Relaxed structures: Ta2O5

Biaxial strain was applied to Ta2O5 in the (001) plane. Positive strain is tensile. The atoms and the rest of the lattice relaxed, so that the only stress is the imposed one.

Ta2O5 (Pmmn), relaxed in r2SCAN+SOC (our DFT code):
{"group": "Pmmn", "origin": 2, "cell": {"a": 3.835, "b": 13.003, "c": 3.872}, "sites": [["O", "2a", 0.25, 0.25, 0.0058], ["O", "4e", 0.25, 0.1008, 0.5091], ["O", "4e", 0.25, 0.5649, 0.9974], ["Ta", "4e", 0.25, 0.1041, 0.0282]]}

Ta2O5 (Pmmn), relaxed in TM (VASP):
{"group": "Pmmn", "origin": 2, "cell": {"a": 3.85, "b": 13.002, "c": 3.917}, "sites": [["O", "2a", 0.25, 0.25, 0.0114], ["O", "4e", 0.25, 0.0998, 0.5164], ["O", "4e", 0.25, 0.5653, 0.9955], ["Ta", "4e", 0.25, 0.1036, 0.0463]]}

Ta2O5 (Pmmn), -1% biaxial strain in the (001) plane, relaxed in r2SCAN (our DFT code):
{"group": "Pmmn", "origin": 2, "cell": {"a": 3.798, "b": 12.873, "c": 3.901}, "sites": [["O", "2a", 0.25, 0.25, 0.0101], ["O", "4e", 0.25, 0.1011, 0.5166], ["O", "4e", 0.25, 0.5648, 0.9954], ["Ta", "4e", 0.25, 0.1039, 0.0461]]}

Ta2O5 (Pmmn), -1% biaxial strain in the (001) plane, relaxed in PBEsol (our DFT code):
{"group": "Pmmn", "origin": 2, "cell": {"a": 3.8, "b": 12.863, "c": 3.892}, "sites": [["O", "2a", 0.25, 0.25, 0.0093], ["O", "4e", 0.25, 0.101, 0.5158], ["O", "4e", 0.25, 0.5648, 0.9959], ["Ta", "4e", 0.25, 0.1036, 0.0408]]}

Ta2O5 (Pmmn), -1% biaxial strain in the (001) plane, relaxed in r2SCAN+SOC (our DFT code):
{"group": "Pmmn", "origin": 2, "cell": {"a": 3.796, "b": 12.873, "c": 3.897}, "sites": [["O", "2a", 0.25, 0.25, 0.0099], ["O", "4e", 0.25, 0.1012, 0.5165], ["O", "4e", 0.25, 0.5648, 0.9955], ["Ta", "4e", 0.25, 0.1039, 0.0454]]}

Ta2O5 (Pmmn), -1% biaxial strain in the (001) plane, relaxed in TM (VASP):
{"group": "Pmmn", "origin": 2, "cell": {"a": 3.812, "b": 12.873, "c": 3.943}, "sites": [["O", "2a", 0.25, 0.25, 0.0159], ["O", "4e", 0.25, 0.1002, 0.5241], ["O", "4e", 0.25, 0.5653, 0.9936], ["Ta", "4e", 0.25, 0.1034, 0.061]]}

Ta2O5 (Pmmn), -2% biaxial strain in the (001) plane, relaxed in r2SCAN (our DFT code):
{"group": "Pmmn", "origin": 2, "cell": {"a": 3.76, "b": 12.743, "c": 3.93}, "sites": [["O", "2a", 0.25, 0.25, 0.0149], ["O", "4e", 0.25, 0.1015, 0.5249], ["O", "4e", 0.25, 0.5649, 0.9934], ["Ta", "4e", 0.25, 0.1036, 0.0628]]}

Ta2O5 (Pmmn), -2% biaxial strain in the (001) plane, relaxed in PBEsol (our DFT code):
{"group": "Pmmn", "origin": 2, "cell": {"a": 3.762, "b": 12.733, "c": 3.921}, "sites": [["O", "2a", 0.25, 0.25, 0.0144], ["O", "4e", 0.25, 0.1013, 0.5251], ["O", "4e", 0.25, 0.5649, 0.9939], ["Ta", "4e", 0.25, 0.1034, 0.0592]]}

Ta2O5 (Pmmn), -2% biaxial strain in the (001) plane, relaxed in r2SCAN+SOC (our DFT code):
{"group": "Pmmn", "origin": 2, "cell": {"a": 3.758, "b": 12.743, "c": 3.927}, "sites": [["O", "2a", 0.25, 0.25, 0.0145], ["O", "4e", 0.25, 0.1015, 0.5248], ["O", "4e", 0.25, 0.5649, 0.9935], ["Ta", "4e", 0.25, 0.1037, 0.0621]]}

Ta2O5 (Pmmn), -2% biaxial strain in the (001) plane, relaxed in TM (VASP):
{"group": "Pmmn", "origin": 2, "cell": {"a": 3.773, "b": 12.743, "c": 3.973}, "sites": [["O", "2a", 0.25, 0.25, 0.0208], ["O", "4e", 0.25, 0.1005, 0.5325], ["O", "4e", 0.25, 0.5654, 0.9919], ["Ta", "4e", 0.25, 0.1031, 0.0759]]}

Ta2O5 (Pmmn), -3% biaxial strain in the (001) plane, relaxed in r2SCAN (our DFT code) (doubtful):
{"group": "Pmmn", "origin": 2, "cell": {"a": 3.721, "b": 12.613, "c": 3.966}, "sites": [["O", "2a", 0.25, 0.25, 0.0203], ["O", "4e", 0.25, 0.1017, 0.5339], ["O", "4e", 0.25, 0.565, 0.9916], ["Ta", "4e", 0.25, 0.1033, 0.0797]]}

Ta2O5 (Pmmn), -3% biaxial strain in the (001) plane, relaxed in PBEsol (our DFT code):
{"group": "Pmmn", "origin": 2, "cell": {"a": 3.723, "b": 12.603, "c": 3.955}, "sites": [["O", "2a", 0.25, 0.25, 0.0203], ["O", "4e", 0.25, 0.1016, 0.535], ["O", "4e", 0.25, 0.565, 0.992], ["Ta", "4e", 0.25, 0.103, 0.0774]]}

Ta2O5 (Pmmn), -3% biaxial strain in the (001) plane, relaxed in r2SCAN+SOC (our DFT code):
{"group": "Pmmn", "origin": 2, "cell": {"a": 3.719, "b": 12.613, "c": 3.963}, "sites": [["O", "2a", 0.25, 0.25, 0.0199], ["O", "4e", 0.25, 0.1017, 0.5338], ["O", "4e", 0.25, 0.565, 0.9917], ["Ta", "4e", 0.25, 0.1033, 0.0791]]}

Ta2O5 (Pmmn), -3% biaxial strain in the (001) plane, relaxed in TM (VASP):
{"group": "Pmmn", "origin": 2, "cell": {"a": 3.735, "b": 12.613, "c": 4.009}, "sites": [["O", "2a", 0.25, 0.25, 0.0268], ["O", "4e", 0.25, 0.1007, 0.5418], ["O", "4e", 0.25, 0.5656, 0.9903], ["Ta", "4e", 0.25, 0.1027, 0.0919]]}

Ta2O5 (Pmmn), -3% biaxial strain in the (001) plane, other dimensions held, relaxed in r2SCAN (our DFT code):
{"group": "Pmmn", "origin": 2, "cell": {"a": 3.721, "b": 12.613, "c": 3.876}, "sites": [["O", "2a", 0.25, 0.25, 0.0154], ["O", "4e", 0.25, 0.101, 0.5312], ["O", "4e", 0.25, 0.5652, 0.9936], ["Ta", "4e", 0.25, 0.1035, 0.063]]}

Ta2O5 (Pmmn), -3% biaxial strain in the (001) plane, other dimensions held, relaxed in PBEsol (our DFT code):
{"group": "Pmmn", "origin": 2, "cell": {"a": 3.723, "b": 12.603, "c": 3.869}, "sites": [["O", "2a", 0.25, 0.25, 0.0153], ["O", "4e", 0.25, 0.1008, 0.5313], ["O", "4e", 0.25, 0.5652, 0.9943], ["Ta", "4e", 0.25, 0.1032, 0.0601]]}

Ta2O5 (Pmmn), -3% biaxial strain in the (001) plane, other dimensions held, relaxed in r2SCAN+SOC (our DFT code):
{"group": "Pmmn", "origin": 2, "cell": {"a": 3.719, "b": 12.613, "c": 3.872}, "sites": [["O", "2a", 0.25, 0.25, 0.015], ["O", "4e", 0.25, 0.101, 0.5309], ["O", "4e", 0.25, 0.5652, 0.9937], ["Ta", "4e", 0.25, 0.1035, 0.0621]]}

Ta2O5 (Pmmn), -3% biaxial strain in the (001) plane, other dimensions held, relaxed in TM (VASP):
{"group": "Pmmn", "origin": 2, "cell": {"a": 3.735, "b": 12.613, "c": 3.917}, "sites": [["O", "2a", 0.25, 0.25, 0.0219], ["O", "4e", 0.25, 0.1, 0.5407], ["O", "4e", 0.25, 0.5658, 0.9926], ["Ta", "4e", 0.25, 0.1029, 0.0783]]}
